Relaxed structures: Bi2S3

In Bi2S3, a fraction x of the S atoms was replaced by Te. Every composition used one cell of 20 atoms with 12 of these sites, and the atoms and the lattice relaxed.

Bi2S3 (Pnma), relaxed in HSE06+D3 (VASP):
{"group": "Pnma", "cell": {"a": 11.423, "b": 3.965, "c": 11.084}, "sites": [["Bi", "4c", 0.0189, 0.25, 0.8251], ["Bi", "4c", 0.1581, 0.75, 0.532], ["S", "4c", 0.0478, 0.25, 0.3716], ["S", "4c", 0.1223, 0.75, 0.9432], ["S", "4c", 0.2126, 0.25, 0.6908]]}

Bi4TeS5 (Pmn21), relaxed in rev-vdW-DF2 (Quantum ESPRESSO):
{"group": "Pmn2_1", "cell": {"a": 4.077, "b": 11.57, "c": 11.327}, "sites": [["Bi", "2a", 0, 0.0917, 0.0049], ["Bi", "2a", 0, 0.2549, 0.6406], ["Bi", "2a", 0, 0.5817, 0.4137], ["Bi", "2a", 0, 0.7757, 0.8078], ["S", "2a", 0, 0.1143, 0.4167], ["S", "2a", 0, 0.462, 0.7585], ["S", "2a", 0, 0.6384, 0.0222], ["S", "2a", 0, 0.7967, 0.3376], ["S", "2a", 0, 0.9665, 0.6602], ["Te", "2a", 0, 0.3248, 0.11]]}

Bi4TeS5 (Pmn21), relaxed in r2SCAN+D3(BJ) (VASP):
{"group": "Pmn2_1", "cell": {"a": 4.057, "b": 11.655, "c": 11.319}, "sites": [["Bi", "2a", 0, 0.0945, 0.0053], ["Bi", "2a", 0, 0.2588, 0.64], ["Bi", "2a", 0, 0.5852, 0.4142], ["Bi", "2a", 0, 0.78, 0.8076], ["S", "2a", 0, 0.1146, 0.416], ["S", "2a", 0, 0.4583, 0.7599], ["S", "2a", 0, 0.6404, 0.022], ["S", "2a", 0, 0.7956, 0.3388], ["S", "2a", 0, 0.9636, 0.6585], ["Te", "2a", 0, 0.3233, 0.1099]]}

Bi4Te3S3 (Pmn21), relaxed in HSE06+D3 (VASP):
{"group": "Pmn2_1", "cell": {"a": 4.145, "b": 13.226, "c": 11.477}, "sites": [["Bi", "2a", 0, 0.1284, 0.0005], ["Bi", "2a", 0, 0.2756, 0.6367], ["Bi", "2a", 0, 0.594, 0.4263], ["Bi", "2a", 0, 0.7833, 0.8043], ["S", "2a", 0, 0.6481, 0.0186], ["S", "2a", 0, 0.7734, 0.3407], ["S", "2a", 0, 0.9291, 0.6426], ["Te", "2a", 0, 0.101, 0.4291], ["Te", "2a", 0, 0.3209, 0.1175], ["Te", "2a", 0, 0.4762, 0.756]]}

Bi4Te3S3 (Pmn21), relaxed in rev-vdW-DF2 (Quantum ESPRESSO):
{"group": "Pmn2_1", "cell": {"a": 4.183, "b": 12.91, "c": 11.559}, "sites": [["Bi", "2a", 0, 0.1203, 0.0008], ["Bi", "2a", 0, 0.2678, 0.6377], ["Bi", "2a", 0, 0.5907, 0.4255], ["Bi", "2a", 0, 0.7754, 0.8027], ["S", "2a", 0, 0.6453, 0.0213], ["S", "2a", 0, 0.7794, 0.3398], ["S", "2a", 0, 0.9355, 0.6474], ["Te", "2a", 0, 0.1002, 0.4263], ["Te", "2a", 0, 0.3223, 0.1162], ["Te", "2a", 0, 0.4797, 0.7546]]}

Bi8Te9S3 (Pm), relaxed in HSE06+D3 (VASP):
{"group": "Pm", "cell": {"a": 11.893, "b": 4.241, "c": 13.201, "beta": 90.59}, "sites": [["Bi", "1a", 0.0176, 0, 0.8938], ["Bi", "1a", 0.4192, 0, 0.3886], ["Bi", "1a", 0.6246, 0, 0.7268], ["Bi", "1a", 0.7991, 0, 0.2177], ["Bi", "1b", 0.1415, 0.5, 0.278], ["Bi", "1b", 0.2923, 0.5, 0.7921], ["Bi", "1b", 0.5207, 0.5, 0.1062], ["Bi", "1b", 0.9225, 0.5, 0.606], ["S", "1a", 0.6594, 0, 0.0599], ["S", "1b", 0.1528, 0.5, 0.949], ["S", "1b", 0.2825, 0.5, 0.4361], ["Te", "1a", 0.0158, 0, 0.3848], ["Te", "1a", 0.1151, 0, 0.6918], ["Te", "1a", 0.3322, 0, 0.1823], ["Te", "1a", 0.4281, 0, 0.8962], ["Te", "1a", 0.7607, 0, 0.5351], ["Te", "1b", 0.4937, 0.5, 0.6213], ["Te", "1b", 0.6093, 0.5, 0.3128], ["Te", "1b", 0.83, 0.5, 0.8089], ["Te", "1b", 0.9276, 0.5, 0.1126]]}

Bi8Te9S3 (Pm), relaxed in rev-vdW-DF2 (Quantum ESPRESSO):
{"group": "Pm", "cell": {"a": 11.929, "b": 4.269, "c": 13.043, "beta": 90.46}, "sites": [["Bi", "1a", 0.0207, 0, 0.8974], ["Bi", "1a", 0.4148, 0, 0.3927], ["Bi", "1a", 0.6267, 0, 0.7344], ["Bi", "1a", 0.7986, 0, 0.2258], ["Bi", "1b", 0.1409, 0.5, 0.2696], ["Bi", "1b", 0.2928, 0.5, 0.7843], ["Bi", "1b", 0.5234, 0.5, 0.102], ["Bi", "1b", 0.9206, 0.5, 0.6034], ["S", "1a", 0.6642, 0, 0.0553], ["S", "1b", 0.1574, 0.5, 0.9535], ["S", "1b", 0.2767, 0.5, 0.4409], ["Te", "1a", 0.0167, 0, 0.3857], ["Te", "1a", 0.1168, 0, 0.6868], ["Te", "1a", 0.3305, 0, 0.1788], ["Te", "1a", 0.4263, 0, 0.8974], ["Te", "1a", 0.757, 0, 0.5313], ["Te", "1b", 0.4963, 0.5, 0.6196], ["Te", "1b", 0.6094, 0.5, 0.3159], ["Te", "1b", 0.8286, 0.5, 0.8138], ["Te", "1b", 0.9262, 0.5, 0.1115]]}

Bi2Te3 (Pnma), relaxed in HSE06+D3 (VASP):
{"group": "Pnma", "cell": {"a": 13.103, "b": 4.333, "c": 12.257}, "sites": [["Bi", "4c", 0.0227, 0.25, 0.8316], ["Bi", "4c", 0.1453, 0.75, 0.5416], ["Te", "4c", 0.0561, 0.25, 0.3606], ["Te", "4c", 0.1299, 0.75, 0.954], ["Te", "4c", 0.2151, 0.25, 0.6975]]}

Bi2Te3 (Pnma), relaxed in rev-vdW-DF2 (Quantum ESPRESSO):
{"group": "Pnma", "cell": {"a": 12.916, "b": 4.366, "c": 12.33}, "sites": [["Bi", "4c", 0.0126, 0.25, 0.8314], ["Bi", "4c", 0.1498, 0.75, 0.5432], ["Te", "4c", 0.0599, 0.25, 0.3608], ["Te", "4c", 0.1307, 0.75, 0.951], ["Te", "4c", 0.2182, 0.25, 0.7021]]}
